Relaxed structures: GeSe

Films of GeSe were cut with (010) or (100) faces. Each has the bulk's composition, and bare surfaces. The in-plane lattice was held at the bulk's, and all atoms relaxed.

GeSe (Imm2), relaxed in HSE06:
{"group": "Imm2", "cell": {"a": 3.732, "b": 14.249, "c": 5.878}, "sites": [["Ge", "2a", 0, 0, 0.997], ["Ge", "4d", 0, 0.1761, 0.4766], ["Se", "2b", 0, 0.5, 0.7863], ["Se", "4d", 0, 0.2019, 0.0441]]}

GeSe (Imm2), relaxed in PBEsol:
{"group": "Imm2", "cell": {"a": 3.753, "b": 13.524, "c": 5.712}, "sites": [["Ge", "2a", 0, 0, 0.0227], ["Ge", "4d", 0, 0.1664, 0.5147], ["Se", "2b", 0, 0.5, 0.2164], ["Se", "4d", 0, 0.2045, 0.9533]]}

GeSe (Imm2), relaxed in r2SCAN:
{"group": "Imm2", "cell": {"a": 3.725, "b": 14.381, "c": 5.901}, "sites": [["Ge", "2a", 0, 0, 0.9976], ["Ge", "4d", 0, 0.1777, 0.4764], ["Se", "2b", 0, 0.5, 0.7856], ["Se", "4d", 0, 0.2014, 0.0444]]}

GeSe (Imm2), relaxed in r2SCAN+rVV10:
{"group": "Imm2", "cell": {"a": 3.718, "b": 14.057, "c": 5.819}, "sites": [["Ge", "2a", 0, 0, 0.9871], ["Ge", "4d", 0, 0.1737, 0.4813], ["Se", "2b", 0, 0.5, 0.7819], ["Se", "4d", 0, 0.2024, 0.0466]]}

The (010) surface of GeSe (Imm2), 15.8 Å film, relaxed in HSE06:
14
Lattice="5.8787 0 0 0 3.7316 0 0 0 26.5236" pbc="T T F"
Se 1.228 0 6.254
Ge 2.893 1.866 6.342
Ge 0.158 1.866 8.616
Se 2.698 1.866 9.044
Se 5.652 0 10.391
Ge 3.142 0 10.781
Ge 0.043 0 13.262
Se 4.21 1.866 13.262
Ge 3.142 0 15.743
Se 5.652 0 16.132
Se 2.698 1.866 17.48
Ge 0.158 1.866 17.908
Ge 2.893 1.866 20.181
Se 1.228 0 20.27

The (010) surface of GeSe (Imm2), 15.8 Å film, relaxed in PBEsol:
14
Lattice="5.712 0 0 0 3.7532 0 0 0 26.5236" pbc="T T F"
Se 1.215 0 6.53
Ge 2.902 1.877 6.671
Ge 0.094 1.877 8.704
Se 2.593 1.877 9.284
Se 5.472 0 10.496
Ge 2.998 0 11.029
Ge 0.141 0 13.262
Se 4.093 1.877 13.262
Ge 2.998 0 15.494
Se 5.472 0 16.028
Se 2.593 1.877 17.24
Ge 0.094 1.877 17.82
Ge 2.902 1.877 19.853
Se 1.215 0 19.993

The (010) surface of GeSe (Imm2), 15.8 Å film, relaxed in r2SCAN:
14
Lattice="5.9006 0 0 0 3.7247 0 0 0 26.5236" pbc="T T F"
Se 1.265 0 6.182
Ge 2.928 1.862 6.306
Ge 0.15 1.862 8.597
Se 2.693 1.862 9.015
Se 5.657 0 10.37
Ge 3.141 0 10.75
Ge 0.036 0 13.262
Se 4.229 1.862 13.262
Ge 3.141 0 15.773
Se 5.657 0 16.154
Se 2.693 1.862 17.509
Ge 0.15 1.862 17.927
Ge 2.928 1.862 20.218
Se 1.265 0 20.342

The (010) surface of GeSe (Imm2), 15.8 Å film, relaxed in r2SCAN+rVV10:
14
Lattice="5.8193 0 0 0 3.7185 0 0 0 26.5236" pbc="T T F"
Se 1.254 0 6.284
Ge 2.923 1.859 6.42
Ge 0.121 1.859 8.639
Se 2.646 1.859 9.101
Se 5.571 0 10.418
Ge 3.07 0 10.843
Ge 0.087 0 13.262
Se 4.183 1.859 13.262
Ge 3.07 0 15.68
Se 5.571 0 16.106
Se 2.646 1.859 17.422
Ge 0.121 1.859 17.884
Ge 2.923 1.859 20.103
Se 1.254 0 20.239

The (100) surface of GeSe (Imm2), 11.3 Å film, relaxed in HSE06:
36
Lattice="5.8787 0 0 0 14.2539 0 0 0 22.3828" pbc="T T F"
Se 2.72 4.98 6.301
Se 2.72 9.274 6.301
Se 3.789 0 6.415
Ge 0.289 5.383 6.817
Ge 0.289 8.871 6.817
Ge 3.378 7.127 7.568
Ge 5.605 0 7.743
Ge 3.133 3.016 7.963
Ge 3.133 11.238 7.963
Se 5.68 3.371 8.225
Se 5.68 10.883 8.225
Se 1.026 7.127 8.667
Se 4.139 0 9.998
Se 2.685 4.359 10.233
Se 2.685 9.895 10.233
Ge 0.138 4.713 10.451
Ge 0.138 9.54 10.451
Ge 2.891 7.127 10.716
Ge 5.83 0 11.667
Ge 3.078 2.414 11.931
Ge 3.078 11.84 11.931
Se 5.624 2.768 12.149
Se 5.624 11.486 12.149
Se 1.2 7.127 12.385
Se 3.965 0 13.715
Se 2.741 3.756 14.158
Se 2.741 10.498 14.158
Ge 0.194 4.111 14.42
Ge 0.194 10.143 14.42
Ge 2.665 7.127 14.639
Ge 0.439 0 14.814
Ge 3.229 1.744 15.566
Ge 3.229 12.51 15.566
Se 0.85 7.127 15.968
Se 5.659 2.147 16.082
Se 5.659 12.107 16.082

The (100) surface of GeSe (Imm2), 11.3 Å film, relaxed in PBEsol:
36
Lattice="5.712 0 0 0 13.5236 0 0 0 22.3828" pbc="T T F"
Se 2.687 4.556 6.275
Se 2.687 8.968 6.275
Se 3.774 0 6.607
Ge 0.272 4.973 6.796
Ge 0.272 8.551 6.796
Ge 3.347 6.762 7.483
Ge 3.013 2.476 7.93
Ge 3.013 11.048 7.93
Ge 5.596 0 8.142
Se 5.53 2.947 8.258
Se 5.53 10.577 8.258
Se 0.969 6.762 8.618
Se 3.911 0 10.087
Se 2.599 4.087 10.161
Se 2.599 9.437 10.161
Ge 0.033 4.445 10.413
Ge 0.033 9.078 10.413
Ge 2.833 6.762 10.56
Ge 5.689 0 11.823
Ge 2.889 2.317 11.97
Ge 2.889 11.207 11.97
Se 5.455 2.675 12.222
Se 5.455 10.849 12.222
Se 1.055 6.762 12.296
Se 3.825 0 13.765
Se 2.674 3.815 14.125
Se 2.674 9.708 14.125
Ge 2.74 6.762 14.241
Ge 0.157 4.286 14.453
Ge 0.157 9.238 14.453
Ge 0.491 0 14.9
Ge 3.128 1.789 15.587
Ge 3.128 11.735 15.587
Se 0.918 6.762 15.775
Se 5.543 2.206 16.108
Se 5.543 11.317 16.108

The (100) surface of GeSe (Imm2), 11.3 Å film, relaxed in r2SCAN:
36
Lattice="5.9006 0 0 0 14.3822 0 0 0 22.3828" pbc="T T F"
Se 3.882 0 6.334
Se 2.724 5.032 6.339
Se 2.724 9.35 6.339
Ge 0.285 5.44 6.821
Ge 0.285 8.942 6.821
Ge 3.363 7.191 7.624
Ge 5.665 0 7.681
Ge 3.146 3.088 8
Ge 3.146 11.294 8
Se 5.69 3.43 8.239
Se 5.69 10.952 8.239
Se 0.989 7.191 8.676
Se 4.185 0 9.954
Se 2.686 4.415 10.256
Se 2.686 9.967 10.256
Ge 0.134 4.747 10.466
Ge 0.134 9.635 10.466
Ge 2.892 7.191 10.748
Ge 5.842 0 11.635
Ge 3.084 2.444 11.917
Ge 3.084 11.938 11.917
Se 5.637 2.776 12.127
Se 5.637 11.606 12.127
Se 1.234 7.191 12.429
Se 3.939 0 13.707
Se 2.739 3.761 14.144
Se 2.739 10.621 14.144
Ge 0.196 4.103 14.382
Ge 0.196 10.279 14.382
Ge 2.715 7.191 14.702
Ge 0.412 0 14.759
Ge 3.236 1.751 15.562
Ge 3.236 12.631 15.562
Se 5.675 2.159 16.044
Se 0.931 7.191 16.048
Se 5.675 12.224 16.044

The (100) surface of GeSe (Imm2), 11.3 Å film, relaxed in r2SCAN+rVV10:
36
Lattice="5.8193 0 0 0 14.0565 0 0 0 22.3828" pbc="T T F"
Se 2.709 4.786 6.328
Se 2.709 9.27 6.328
Se 3.859 0 6.568
Ge 0.293 5.201 6.786
Ge 0.293 8.856 6.786
Ge 3.328 7.028 7.541
Ge 5.663 0 8.002
Ge 3.099 2.774 7.973
Ge 3.099 11.282 7.973
Se 5.622 3.191 8.24
Se 5.622 10.865 8.24
Se 0.957 7.028 8.604
Se 4.087 0 10.064
Se 2.636 4.279 10.208
Se 2.636 9.778 10.208
Ge 0.079 4.594 10.425
Ge 0.079 9.462 10.425
Ge 2.845 7.028 10.574
Ge 5.754 0 11.809
Ge 2.988 2.434 11.958
Ge 2.988 11.623 11.958
Se 5.546 2.75 12.174
Se 5.546 11.307 12.174
Se 1.177 7.028 12.319
Se 3.867 0 13.778
Se 2.712 3.837 14.142
Se 2.712 10.219 14.142
Ge 0.189 4.254 14.41
Ge 2.753 7.028 14.381
Ge 0.189 9.803 14.41
Ge 0.418 0 14.841
Ge 3.202 1.828 15.597
Ge 3.202 12.229 15.597
Se 0.95 7.028 15.815
Se 5.619 2.242 16.055
Se 5.619 11.815 16.055
